Relaxed structures from a DFT study of Ge on Nb's site in LiNbO3 (R3c)

They can include metastable forms and reference structures, such as a clean host or a free molecule. Learned potentials proposed many of the starting structures, and made any amorphous part.

A periodic cell (GeLi38Nb37O114, charge -1), relaxed in r2SCAN:
190
Lattice="7.7065 10.3818 4.6279 12.8441 -1.4831 -4.6279 -5.1376 11.8649 -4.6279" pbc="T T T"
Li 7.705 10.383 -9.166
O 8.312 8.989 -7.574
O 6.197 10.556 -7.575
O 8.612 11.606 -7.573
Li 5.206 8.921 -6.902
Li 10.225 8.937 -6.896
Li 7.699 13.28 -6.897
Ge 7.707 10.383 -6.268
Nb 10.279 5.932 -6.236
Nb 2.567 10.382 -6.235
Nb 10.277 14.835 -6.236
O 12.163 3.026 -5.368
O 9.284 4.561 -5.37
O 6.809 5.759 -5.372
O 11.958 5.755 -5.369
O 4.469 7.477 -5.374
O 1.572 9.016 -5.371
O 11.843 9.031 -5.374
O 6.707 9.098 -5.375
O -0.894 10.204 -5.366
O 9.318 10.162 -5.373
O 1.877 11.929 -5.371
O 7.093 11.891 -5.374
O 12.161 11.919 -5.373
O 4.15 13.473 -5.374
O 6.808 14.641 -5.372
O 11.96 14.66 -5.369
O 9.591 16.379 -5.371
O 11.851 17.921 -5.368
O 9.586 7.444 -5.346
O 4.221 10.23 -5.34
O 9.314 13.479 -5.344
Li 7.69 7.47 -4.676
Li 10.239 11.827 -4.675
Li 5.191 11.857 -4.678
Li 10.276 2.964 -4.621
Li 2.588 7.424 -4.623
Li 12.83 7.43 -4.623
Li -0.003 11.869 -4.621
Li 7.705 16.297 -4.623
Li 12.849 16.318 -4.621
Nb 5.223 8.926 -3.976
Nb 10.211 8.961 -3.976
Nb 7.686 13.263 -3.975
Nb 10.306 -0.018 -3.887
Nb 7.704 4.462 -3.928
Nb 12.861 4.45 -3.93
Nb -0.007 8.886 -3.93
Nb -2.601 13.334 -3.886
Nb 2.58 13.346 -3.928
Nb 12.836 13.341 -3.928
Nb 10.268 17.813 -3.93
Nb 15.417 17.834 -3.886
O 10.96 1.553 -3.059
O 8.697 3.093 -3.056
O 6.03 4.271 -3.052
O 11.176 4.28 -3.057
O 3.261 5.981 -3.052
O 13.528 5.996 -3.054
O 0.997 7.535 -3.055
O 6.149 7.533 -3.059
O 11.261 7.584 -3.066
O 3.505 8.703 -3.067
O 13.741 8.732 -3.053
O 0.689 10.429 -3.056
O 10.954 10.458 -3.059
O -1.566 11.982 -3.06
O 13.838 11.987 -3.051
O 0.898 13.169 -3.056
O 6.018 13.155 -3.06
O 3.253 14.89 -3.051
O 8.354 14.86 -3.066
O 13.526 14.885 -3.055
O 6.119 16.434 -3.052
O 11.257 16.438 -3.056
O 8.596 17.616 -3.055
O 13.727 17.613 -3.061
O 8.608 -0.182 -3.046
O 5.821 1.54 -3.044
O 3.56 3.085 -3.044
O 13.834 3.077 -3.045
O 8.394 5.991 -3.044
O -1.684 8.729 -3.047
O 8.592 8.725 -3.022
O 5.832 10.444 -3.019
O 16.102 10.44 -3.044
O 3.56 11.984 -3.044
O 8.698 11.977 -3.021
O 11.167 13.173 -3.045
O 16.308 13.169 -3.045
O -1.891 14.884 -3.045
O 0.993 16.438 -3.045
O 16.405 16.446 -3.045
O 3.46 17.623 -3.045
O 10.972 19.341 -3.044
Li 7.71 1.485 -2.311
Li 0.01 5.934 -2.308
Li 5.148 5.938 -2.313
Li 15.409 5.941 -2.308
Li 10.286 5.96 -2.328
Li 2.588 10.362 -2.328
Li 7.708 10.383 -2.301
Li 12.837 10.388 -2.312
Li 0.001 14.829 -2.311
Li 5.138 14.822 -2.313
Li 10.249 14.827 -2.328
Li 15.412 14.834 -2.311
Li 7.703 19.273 -2.308
Nb -0.004 2.962 -1.603
Nb 5.133 2.961 -1.602
Nb 10.278 2.979 -1.619
Nb 2.596 7.442 -1.637
Nb 7.704 7.417 -1.614
Nb 12.81 7.428 -1.636
Nb 17.99 7.415 -1.604
Nb 0.009 11.859 -1.619
Nb 5.139 11.869 -1.614
Nb 10.278 11.864 -1.614
Nb 15.422 11.865 -1.602
Nb 2.566 16.323 -1.602
Nb 7.715 16.28 -1.636
Nb 12.834 16.312 -1.619
Nb 5.135 20.773 -1.603
O 1.874 0.058 -0.713
O 4.136 1.61 -0.723
O 1.66 2.776 -0.701
O 6.815 2.792 -0.735
O 4.456 4.51 -0.733
O 9.588 4.515 -0.74
O 1.589 6.07 -0.743
O 6.714 6.051 -0.733
O 11.846 6.056 -0.739
O 4.258 7.242 -0.732
O 9.38 7.24 -0.731
O 14.501 7.243 -0.741
O 1.89 8.963 -0.74
O 7.023 8.955 -0.722
O 12.152 8.968 -0.733
O 17.319 8.951 -0.703
O 4.147 10.506 -0.733
O 9.286 10.504 -0.722
O 14.418 10.504 -0.732
O 19.565 10.495 -0.714
O 1.684 11.688 -0.738
O 6.812 11.691 -0.72
O 11.955 11.69 -0.731
O 17.089 11.678 -0.721
O 4.452 13.409 -0.733
O 9.593 13.405 -0.733
O 14.728 13.407 -0.736
O 6.71 14.94 -0.733
O 11.848 14.947 -0.739
O 1.578 14.951 -0.736
O 4.246 16.136 -0.731
O 9.384 16.132 -0.738
O 7.03 17.838 -0.744
O 1.895 17.862 -0.723
O 4.141 19.424 -0.703
O 1.681 20.597 -0.713
Li 2.571 4.451 0.005
Li 7.706 4.45 0.01
Li 5.14 8.905 0.011
Li 10.272 8.9 0.012
Li 15.413 8.901 0.005
Li 7.71 13.347 0.012
Li 12.846 13.349 0.01
Li 2.57 13.351 0.01
Li 5.139 17.799 0.005
Nb 5.141 5.937 0.703
Nb 10.273 5.935 0.7
Nb 2.572 10.385 0.7
Nb 7.707 10.383 0.707
Nb 12.84 10.383 0.703
Nb 5.14 14.828 0.702
Nb 10.276 14.83 0.7
O 3.462 5.76 1.573
O 5.829 7.476 1.59
O 10.951 7.476 1.588
O 3.568 9.027 1.587
O 8.696 9.019 1.591
O 13.832 9.018 1.573
O 6.031 10.208 1.59
O 11.163 10.209 1.59
O 8.395 11.921 1.591
O 6.129 13.463 1.59
O 8.602 14.644 1.587
O 5.827 16.37 1.573
Li 7.711 7.415 2.342
Li 5.136 11.864 2.342
Li 10.276 11.87 2.342

A periodic cell (GeLi38Nb37O114, charge +1), relaxed in r2SCAN:
190
Lattice="7.7065 10.3818 4.6279 12.8441 -1.4831 -4.6279 -5.1376 11.8649 -4.6279" pbc="T T T"
O 8.212 9.017 -7.611
O 6.145 10.552 -7.635
O 8.868 11.604 -7.364
Li 10.168 8.997 -7.03
Li 5.118 8.866 -6.926
Li 7.721 13.333 -6.844
Nb 10.298 5.993 -6.267
Ge 7.386 10.381 -6.305
Nb 2.573 10.381 -6.235
Nb 10.295 14.853 -6.238
O 9.211 10.786 -6.133
O 12.173 3.038 -5.364
O 9.295 4.626 -5.367
O 6.826 5.77 -5.367
O 4.465 7.466 -5.36
O 9.596 7.603 -5.408
O 1.582 9.02 -5.36
O 11.775 9.076 -5.364
O -0.879 10.203 -5.37
O 4.242 10.214 -5.354
O 1.902 11.932 -5.368
O 6.956 11.917 -5.399
O 12.168 11.932 -5.389
O 4.142 13.479 -5.374
O 9.289 13.527 -5.355
O 6.814 14.646 -5.379
O 11.97 14.665 -5.359
O 9.615 16.4 -5.368
O 11.871 17.919 -5.354
O 11.938 5.8 -5.343
O 6.713 9.049 -5.347
Li 7.706 7.494 -4.676
Li 10.273 11.932 -4.69
Li 10.292 3.006 -4.639
Li 2.585 7.412 -4.625
Li 12.908 7.419 -4.639
Li 0.072 11.822 -4.639
Li 5.137 11.876 -4.643
Li 7.727 16.272 -4.601
Li 12.864 16.316 -4.616
Nb -2.324 13.393 -4.051
Nb 7.764 4.484 -3.96
Nb 7.665 13.268 -3.974
Nb 10.254 0.061 -3.947
Nb 12.865 4.452 -3.917
Nb 10.36 8.753 -3.867
Nb 0.012 8.886 -3.936
Nb 5.175 8.92 -3.933
Nb 2.594 13.353 -3.917
Nb 12.854 13.354 -3.93
Nb 10.3 17.782 -3.9
Nb 15.384 17.838 -3.894
O 10.917 10.425 -3.151
O 8.606 -0.17 -3.053
O 5.836 1.553 -3.088
O 10.98 1.559 -3.065
O 3.569 3.073 -3.051
O 8.712 3.101 -3.072
O 13.854 3.085 -3.052
O 6.048 4.304 -3.064
O 11.18 4.276 -3.053
O 8.429 6.001 -3.053
O 6.162 7.546 -3.059
O -1.684 8.749 -3.063
O 3.473 8.704 -3.059
O 8.622 8.745 -3.096
O 13.717 8.697 -3.063
O 8.704 11.943 -3.098
O -1.501 11.971 -3.117
O 0.908 13.178 -3.051
O 11.171 13.157 -3.073
O 8.338 14.846 -3.06
O -1.817 14.914 -3.057
O 1.012 16.446 -3.054
O 13.697 17.601 -3.061
O 3.26 5.976 -3.047
O 13.547 5.99 -3.026
O 11.27 7.44 -2.985
O 0.992 7.528 -3.047
O 0.698 10.42 -3.038
O 5.816 10.44 -3.01
O 16.1 10.438 -3.044
O 3.559 11.991 -3.032
O 13.848 11.982 -3.049
O 6.01 13.161 -3.042
O 16.317 13.18 -3.039
O 3.265 14.898 -3.049
O 13.54 14.877 -3.042
O 6.124 16.438 -3.034
O 11.268 16.406 -3.037
O 16.404 16.481 -3.026
O 3.472 17.633 -3.037
O 8.618 17.609 -3.044
O 10.977 19.337 -3.035
Li 7.717 1.482 -2.312
Li 0.017 5.929 -2.303
Li 15.444 5.929 -2.306
Li 5.15 5.981 -2.327
Li 2.588 10.367 -2.317
Li 7.716 10.371 -2.326
Li 12.834 10.374 -2.337
Li 5.142 14.829 -2.301
Li 10.246 14.799 -2.337
Li 0.05 14.85 -2.286
Li 15.427 14.852 -2.324
Li 7.712 19.271 -2.302
Li 10.28 5.877 -2.238
Nb 5.224 3.058 -1.692
Nb -0.007 2.965 -1.6
Nb 10.282 2.978 -1.613
Nb 2.588 7.428 -1.625
Nb 7.722 7.426 -1.62
Nb 12.913 7.394 -1.558
Nb 17.985 7.419 -1.608
Nb 10.269 11.847 -1.647
Nb 0.012 11.876 -1.627
Nb 5.146 11.875 -1.592
Nb 15.401 11.868 -1.619
Nb 2.578 16.334 -1.599
Nb 7.717 16.279 -1.625
Nb 12.845 16.305 -1.598
Nb 5.142 20.778 -1.594
O 4.222 1.598 -0.774
O 11.955 11.644 -0.788
O 1.896 0.075 -0.694
O 6.833 2.805 -0.749
O 4.466 4.506 -0.744
O 9.608 4.522 -0.74
O 11.897 6.048 -0.695
O 1.57 6.073 -0.738
O 6.733 6.064 -0.745
O 4.26 7.236 -0.744
O 9.402 7.242 -0.742
O 14.577 7.263 -0.707
O 12.172 8.942 -0.739
O 1.902 8.961 -0.739
O 7.043 8.964 -0.741
O 17.324 8.963 -0.718
O 4.139 10.512 -0.721
O 9.289 10.493 -0.745
O 14.442 10.499 -0.734
O 19.59 10.492 -0.703
O 1.662 11.682 -0.721
O 6.823 11.699 -0.72
O 17.106 11.696 -0.737
O 4.461 13.415 -0.708
O 9.603 13.377 -0.749
O 14.748 13.414 -0.738
O 6.718 14.948 -0.706
O 11.867 14.929 -0.727
O 1.585 14.955 -0.739
O 4.254 16.147 -0.717
O 9.395 16.108 -0.742
O 7.045 17.839 -0.737
O 1.891 17.862 -0.728
O 4.145 19.444 -0.688
O 1.686 20.589 -0.744
O 1.651 2.758 -0.637
Li 2.57 4.488 0.005
Li 7.728 4.465 0.023
Li 5.149 8.909 -0.004
Li 10.284 8.899 0.016
Li 15.443 8.91 0.032
Li 7.72 13.345 0.009
Li 12.849 13.32 -0.045
Li 2.576 13.354 0.003
Li 5.139 17.816 -0.008
Li 2.571 22.201 -0.003
Nb 5.156 5.945 0.704
Nb 10.288 5.944 0.717
Nb 2.573 10.381 0.71
Nb 7.718 10.385 0.706
Nb 12.847 10.379 0.696
Nb 5.145 14.847 0.716
Nb 10.288 14.825 0.697
O 3.475 5.77 1.567
O 5.833 7.484 1.576
O 10.96 7.484 1.597
O 3.565 9.022 1.59
O 8.711 9.03 1.593
O 13.843 9.023 1.577
O 6.04 10.208 1.578
O 11.176 10.216 1.584
O 8.399 11.926 1.595
O 6.135 13.484 1.614
O 8.623 14.63 1.6
O 5.815 16.402 1.607
Li 10.284 11.864 2.248
Li 7.711 7.428 2.337
Li 5.137 11.861 2.304

A periodic cell (GeLi38Nb37O114, charge +3), relaxed in r2SCAN:
190
Lattice="7.7065 10.3818 4.6279 12.8441 -1.4831 -4.6279 -5.1376 11.8649 -4.6279" pbc="T T T"
O 5.939 10.396 -7.761
O 8.43 8.995 -7.653
O 8.55 11.694 -7.627
Li 10.318 8.824 -7.056
Li 4.972 8.855 -7.022
Ge 7.508 10.383 -7
Li 7.752 13.42 -7.007
Nb 10.279 5.951 -6.247
Nb 2.548 10.389 -6.244
Nb 10.276 14.84 -6.246
O 12.13 3.046 -5.36
O 9.275 4.607 -5.364
O 4.552 7.544 -5.402
O 9.598 7.57 -5.393
O 11.717 9.097 -5.379
O 7.064 9.284 -5.37
O -0.88 10.219 -5.354
O 4.258 10.187 -5.395
O 7.189 11.511 -5.371
O 1.869 11.919 -5.355
O 12.142 11.958 -5.355
O 4.124 13.434 -5.357
O 9.275 13.455 -5.376
O 6.818 14.505 -5.406
O 11.951 14.663 -5.362
O 9.575 16.36 -5.351
O 11.844 17.898 -5.352
O 6.837 5.767 -5.347
O 11.934 5.784 -5.341
O 1.58 9.018 -5.35
Li 10.258 3.025 -4.662
Li 2.564 7.39 -4.659
O 7.78 10.353 -4.678
Li 7.761 7.409 -4.595
Li 12.896 7.411 -4.647
Li 5.101 11.823 -4.586
Li 0 11.867 -4.634
Li 7.68 16.317 -4.635
Li 12.833 16.318 -4.644
Li 10.353 12.038 -4.489
Nb 10.166 0.076 -4.026
Nb -2.56 13.344 -3.965
Nb 15.39 17.781 -3.976
Nb 7.699 4.441 -3.92
Nb 12.828 4.453 -3.912
Nb 10.352 8.748 -3.862
Nb 0.018 8.908 -3.916
Nb 5.035 8.904 -3.91
Nb 2.546 13.35 -3.922
Nb 7.752 13.424 -3.911
Nb 12.859 13.386 -3.934
Nb 10.264 17.77 -3.912
O 8.557 -0.167 -3.069
O 5.793 1.542 -3.058
O 8.714 3.058 -3.062
O 3.246 6.011 -3.062
O 6.154 7.582 -3.115
O -1.672 8.707 -3.06
O 8.63 8.677 -3.061
O 13.698 8.696 -3.065
O 5.753 10.444 -3.062
O 10.882 10.439 -3.148
O 16.077 10.439 -3.055
O 8.73 12.017 -3.075
O 13.828 11.991 -3.056
O 6.05 13.124 -3.114
O 16.295 13.174 -3.06
O -1.918 14.87 -3.051
O 0.991 16.445 -3.052
O 6.14 16.418 -3.055
O 10.902 19.341 -3.057
O 10.982 1.448 -3.019
O 3.547 3.089 -3.046
O 13.841 3.099 -3.049
O 11.164 4.228 -3.03
O 6.028 4.269 -3.042
O 8.396 5.966 -3.04
O 13.526 5.984 -3.034
O 11.266 7.429 -2.995
O 0.985 7.534 -3.037
O 3.42 8.743 -3.029
O 0.652 10.45 -3.018
O -1.64 11.984 -3.031
O 3.526 11.995 -3.036
O 0.852 13.171 -3.048
O 11.193 13.19 -3.044
O 3.239 14.89 -3.049
O 8.418 14.902 -3.028
O 13.552 14.927 -3.049
O 11.29 16.448 -3.023
O 16.398 16.484 -3.044
O 3.458 17.622 -3.048
O 8.588 17.611 -3.039
O 13.764 17.679 -3.025
Li 7.69 10.376 -2.435
Li 7.658 1.484 -2.307
Li -0.023 5.939 -2.317
Li 15.412 5.912 -2.323
Li 5.136 5.954 -2.331
Li 2.53 10.4 -2.269
Li 12.804 10.372 -2.341
Li 5.144 14.81 -2.33
Li 10.301 14.848 -2.267
Li 15.445 14.842 -2.309
Li -0.008 14.855 -2.324
Li 7.713 19.281 -2.314
Li 10.259 5.854 -2.244
Nb 10.238 2.923 -1.621
Nb -0.029 2.999 -1.618
Nb 5.121 2.976 -1.616
Nb 2.541 7.385 -1.591
Nb 7.698 7.409 -1.619
Nb 12.889 7.395 -1.569
Nb 17.935 7.4 -1.622
Nb -0.022 11.911 -1.614
Nb 5.128 11.867 -1.617
Nb 10.263 11.857 -1.616
Nb 15.351 11.869 -1.646
Nb 2.578 16.314 -1.625
Nb 7.686 16.346 -1.584
Nb 12.88 16.301 -1.609
Nb 5.168 20.757 -1.623
O 1.893 0.071 -0.769
O 6.69 6.05 -0.761
O 7.006 8.952 -0.758
O 17.257 8.953 -0.769
O 9.289 10.486 -0.751
O 19.519 10.515 -0.766
O 6.812 11.698 -0.757
O 11.954 11.662 -0.778
O 4.459 13.427 -0.762
O 1.659 20.575 -0.769
O 4.119 1.606 -0.711
O 1.627 2.788 -0.707
O 6.798 2.781 -0.743
O 4.432 4.498 -0.734
O 9.618 4.464 -0.719
O 1.553 6.035 -0.725
O 11.861 6.041 -0.715
O 4.233 7.233 -0.749
O 9.368 7.211 -0.726
O 14.553 7.234 -0.724
O 12.156 8.942 -0.75
O 1.881 8.954 -0.737
O 4.126 10.524 -0.723
O 14.42 10.498 -0.74
O 1.624 11.68 -0.717
O 17.073 11.717 -0.748
O 9.604 13.4 -0.729
O 14.722 13.41 -0.741
O 1.576 14.961 -0.739
O 6.709 14.961 -0.736
O 11.865 14.986 -0.715
O 9.378 16.136 -0.733
O 4.24 16.16 -0.734
O 1.887 17.867 -0.716
O 7.007 17.877 -0.726
O 4.154 19.429 -0.718
Li 2.546 4.442 0.015
Li 7.692 4.449 -0.005
Li 5.12 8.891 -0.01
Li 10.275 8.887 0.001
Li 15.397 8.881 0.018
Li 2.576 13.347 -0.019
Li 12.826 13.335 0.005
Li 7.691 13.357 -0.004
Li 5.138 17.823 0.017
Nb 7.696 10.38 0.649
Nb 5.13 5.93 0.694
Nb 10.277 5.927 0.713
Nb 2.551 10.375 0.709
Nb 12.833 10.379 0.693
Nb 5.123 14.843 0.695
Nb 10.26 14.838 0.711
O 3.453 5.741 1.582
O 5.8 7.474 1.564
O 10.956 7.473 1.583
O 3.547 9.007 1.571
O 13.821 9.021 1.587
O 8.676 9.052 1.606
O 6.052 10.197 1.598
O 11.157 10.2 1.559
O 8.352 11.896 1.609
O 6.118 13.484 1.565
O 8.586 14.656 1.582
O 5.793 16.39 1.6
Li 5.134 11.862 2.244
Li 7.686 7.436 2.276
Li 10.249 11.851 2.283
Li 7.694 10.388 3.667

A periodic cell (GeLi38Nb37O114, atomic moments summing to 0.8 μB), relaxed in r2SCAN:
190
Lattice="7.7065 10.3818 4.6279 12.8441 -1.4831 -4.6279 -5.1376 11.8649 -4.6279" pbc="T T T"
Li 7.697 10.367 -9.234
O 8.36 8.958 -7.623
O 6.208 10.507 -7.6
O 8.577 11.604 -7.552
Li 7.746 13.37 -6.997
Li 5.181 8.907 -6.902
Li 10.261 8.912 -6.914
Ge 7.745 10.261 -6.383
Nb 10.275 5.918 -6.239
Nb 2.56 10.378 -6.237
Nb 10.271 14.834 -6.24
O 12.158 3.02 -5.37
O 9.291 4.551 -5.367
O 6.818 5.743 -5.37
O 11.955 5.754 -5.373
O 9.584 7.437 -5.353
O 4.485 7.476 -5.379
O 1.565 9.013 -5.37
O 11.839 9.034 -5.382
O 6.726 9.076 -5.399
O 9.303 10.145 -5.394
O -0.896 10.209 -5.363
O 4.22 10.211 -5.351
O 7.017 11.735 -5.35
O 1.87 11.923 -5.368
O 12.148 11.923 -5.37
O 4.135 13.452 -5.372
O 9.256 13.456 -5.383
O 6.812 14.545 -5.395
O 11.943 14.651 -5.369
O 9.571 16.361 -5.36
O 11.844 17.912 -5.368
Li 7.697 7.45 -4.666
Li 10.214 11.817 -4.713
Li 10.279 2.946 -4.627
Li 2.598 7.431 -4.623
Li 12.827 7.434 -4.628
Li 5.106 11.846 -4.628
Li -0.013 11.873 -4.62
Li 7.686 16.308 -4.641
Li 12.837 16.307 -4.626
Nb 5.219 8.916 -3.979
Nb 10.207 8.952 -3.984
Nb 10.304 -0.046 -3.893
Nb 7.7 4.451 -3.93
Nb 12.855 4.46 -3.942
Nb -0.003 8.905 -3.918
Nb -2.615 13.32 -3.885
Nb 2.561 13.345 -3.928
Nb 12.831 13.333 -3.924
Nb 7.735 13.383 -3.912
Nb 10.261 17.81 -3.932
Nb 15.408 17.785 -3.92
O 10.985 1.512 -3.051
O 8.708 3.071 -3.06
O 13.849 3.091 -3.069
O 6.033 4.262 -3.052
O 3.258 5.978 -3.057
O 13.524 5.997 -3.059
O 0.997 7.545 -3.058
O 6.158 7.529 -3.073
O 11.264 7.582 -3.075
O 3.516 8.702 -3.073
O 13.744 8.736 -3.054
O 0.693 10.444 -3.051
O 5.84 10.458 -3.053
O 10.937 10.465 -3.079
O -1.579 11.975 -3.057
O 3.561 11.987 -3.055
O 8.672 11.971 -3.066
O 0.884 13.174 -3.055
O 6.039 13.165 -3.078
O 3.25 14.887 -3.053
O 13.525 14.886 -3.06
O 6.143 16.426 -3.062
O 11.262 16.443 -3.051
O 16.405 16.424 -3.053
O 13.735 17.611 -3.061
O 8.614 -0.192 -3.042
O 5.809 1.535 -3.045
O 3.554 3.08 -3.044
O 11.184 4.259 -3.046
O 8.398 5.97 -3.037
O -1.679 8.724 -3.045
O 8.592 8.713 -3.029
O 16.105 10.436 -3.046
O 13.831 11.985 -3.049
O 11.155 13.184 -3.049
O 16.31 13.162 -3.049
O -1.911 14.864 -3.037
O 8.41 14.895 -3.042
O 0.989 16.431 -3.046
O 3.464 17.615 -3.049
O 8.592 17.62 -3.043
O 10.962 19.336 -3.048
Li 7.697 1.473 -2.317
Li 0.012 5.934 -2.314
Li 5.146 5.933 -2.32
Li 15.401 5.936 -2.307
Li 10.291 5.953 -2.335
Li 2.597 10.365 -2.333
Li 7.708 10.376 -2.31
Li 12.828 10.386 -2.322
Li -0.011 14.827 -2.309
Li 5.141 14.828 -2.321
Li 10.285 14.841 -2.297
Li 15.41 14.816 -2.312
Li 7.702 19.283 -2.307
Nb -0.012 2.956 -1.609
Nb 5.122 2.95 -1.6
Nb 10.25 2.953 -1.634
Nb 2.598 7.434 -1.636
Nb 7.703 7.409 -1.612
Nb 12.804 7.43 -1.642
Nb 17.987 7.4 -1.613
Nb 0.01 11.865 -1.612
Nb 5.147 11.867 -1.619
Nb 10.274 11.861 -1.626
Nb 15.428 11.852 -1.6
Nb 2.568 16.306 -1.609
Nb 7.701 16.334 -1.597
Nb 12.841 16.301 -1.623
Nb 5.135 20.768 -1.607
O 1.586 6.07 -0.751
O 11.837 6.053 -0.75
O 4.461 13.414 -0.75
O 1.866 0.052 -0.713
O 4.123 1.607 -0.714
O 1.645 2.765 -0.693
O 6.809 2.786 -0.736
O 4.447 4.502 -0.732
O 9.607 4.481 -0.725
O 6.709 6.045 -0.735
O 4.257 7.236 -0.734
O 9.378 7.225 -0.731
O 14.49 7.229 -0.741
O 17.32 8.934 -0.702
O 1.898 8.966 -0.75
O 7.023 8.95 -0.732
O 12.144 8.968 -0.739
O 4.158 10.509 -0.74
O 9.28 10.505 -0.739
O 14.416 10.499 -0.732
O 19.559 10.483 -0.727
O 1.681 11.694 -0.735
O 6.816 11.691 -0.732
O 11.939 11.691 -0.739
O 17.092 11.662 -0.716
O 9.588 13.409 -0.747
O 14.731 13.395 -0.736
O 1.575 14.949 -0.734
O 11.849 14.949 -0.739
O 6.72 14.951 -0.74
O 4.246 16.136 -0.736
O 9.378 16.146 -0.729
O 1.889 17.854 -0.729
O 7.003 17.861 -0.729
O 4.145 19.41 -0.717
O 1.681 20.579 -0.73
Li 2.562 4.445 -0.001
Li 7.704 4.445 0.007
Li 5.141 8.899 0.002
Li 10.264 8.898 0.001
Li 15.406 8.892 -0.001
Li 7.71 13.346 0.006
Li 12.845 13.344 0.007
Li 2.575 13.351 0.008
Li 5.129 17.797 0.014
Nb 5.136 5.926 0.701
Nb 10.277 5.932 0.703
Nb 2.572 10.38 0.699
Nb 7.706 10.381 0.703
Nb 12.836 10.376 0.701
Nb 5.139 14.824 0.7
Nb 10.271 14.822 0.702
O 3.461 5.746 1.586
O 5.826 7.465 1.584
O 10.957 7.468 1.587
O 3.565 9.02 1.58
O 8.698 9.016 1.581
O 13.829 9.015 1.573
O 6.032 10.201 1.583
O 11.16 10.206 1.589
O 8.395 11.917 1.585
O 6.126 13.457 1.579
O 8.6 14.641 1.584
O 5.827 16.365 1.57
Li 7.711 7.41 2.322
Li 5.138 11.856 2.335
Li 10.271 11.864 2.341
